Relaxed structures: UAuCu4

A uniaxial stress strained UAuCu4 along [001]. Positive strain is tensile. The atoms and the rest of the lattice relaxed, so that the only stress is the imposed one.

UAuCu4 (F-43m), spin-polarized, relaxed in PBEsol (VASP):
{"group": "F-43m", "cell": {"a": 7.019}, "sites": [["Au", "4d", 0.25, 0.25, 0.75], ["Cu", "16e", 0.1241, 0.1241, 0.3759], ["U", "4a", 0, 0, 0]]}

UAuCu4 (F-43m), spin-polarized, relaxed in r2SCAN (our DFT code) (doubtful):
{"group": "F-43m", "cell": {"a": 7.111}, "sites": [["Au", "4c", 0.25, 0.25, 0.25], ["Cu", "16e", 0.1235, 0.1235, 0.6235], ["U", "4a", 0, 0, 0]]}

UAuCu4 (F-43m), +0.8% uniaxial strain along [001], spin-polarized, not the ground state, relaxed in PBEsol (VASP) (doubtful: the run may have ended in a false, metastable or unconverged electronic or spin state):
{"group": "I-4m2", "cell": {"a": 4.942, "c": 7.066}, "sites": [["Au", "2d", 0, 0.5, 0.75], ["Cu", "8i", 0, 0.248, 0.3755], ["U", "2a", 0, 0, 0]]}

UAuCu4 (F-43m), +0.8% uniaxial strain along [001], spin-polarized, not the ground state, relaxed in r2SCAN (our DFT code) (doubtful):
{"group": "I-4m2", "cell": {"a": 5.036, "c": 7.168}, "sites": [["Au", "2d", 0, 0.5, 0.75], ["Cu", "8i", 0, 0.2468, 0.3763], ["U", "2a", 0, 0, 0]]}

UAuCu4 (F-43m), +1.6% uniaxial strain along [001], spin-polarized, not the ground state, relaxed in PBEsol (VASP):
{"group": "I-4m2", "cell": {"a": 4.938, "c": 7.122}, "sites": [["Au", "2d", 0, 0.5, 0.75], ["Cu", "8i", 0, 0.2475, 0.3751], ["U", "2a", 0, 0, 0]]}

UAuCu4 (F-43m), +2.4% uniaxial strain along [001], spin-polarized, not the ground state, relaxed in PBEsol (VASP):
{"group": "I-4m2", "cell": {"a": 4.925, "c": 7.178}, "sites": [["Au", "2d", 0, 0.5, 0.75], ["Cu", "8i", 0, 0.2472, 0.3748], ["U", "2a", 0, 0, 0]]}

UAuCu4 (F-43m), +2.4% uniaxial strain along [001], other dimensions held, spin-polarized, not the ground state, relaxed in PBEsol (VASP):
{"group": "I-4m2", "cell": {"a": 4.957, "c": 7.178}, "sites": [["Au", "2d", 0, 0.5, 0.75], ["Cu", "8i", 0, 0.2473, 0.375], ["U", "2a", 0, 0, 0]]}
